Relaxed structures: BN

Hydrostatic pressure was applied to BN. The atoms and the lattice relaxed at each pressure.

BN (Fmm2), at 1 GPa, relaxed in rev-vdW-DF2 (Quantum ESPRESSO):
{"group": "Fmm2", "cell": {"a": 2.512, "b": 6.433, "c": 4.343}, "sites": [["B", "4a", 0, 0, 0.9999], ["N", "4a", 0, 0, 0.3335]]}

BN (Fmm2), at 2 GPa, relaxed in rev-vdW-DF2 (Quantum ESPRESSO):
{"group": "Fmm2", "cell": {"a": 2.51, "b": 6.306, "c": 4.338}, "sites": [["B", "4a", 0, 0, 0.9998], ["N", "4a", 0, 0, 0.3335]]}

BN (Fmm2), at 4 GPa, relaxed in rev-vdW-DF2 (Quantum ESPRESSO):
{"group": "Fmm2", "cell": {"a": 2.507, "b": 6.115, "c": 4.329}, "sites": [["B", "4a", 0, 0, 0.9998], ["N", "4a", 0, 0, 0.3335]]}

BN (Fmm2), at 4 GPa, relaxed in LDA (VASP):
{"group": "Fmm2", "cell": {"a": 2.487, "b": 6.012, "c": 4.294}, "sites": [["B", "4a", 0, 0, 0.9998], ["N", "4a", 0, 0, 0.3335]]}
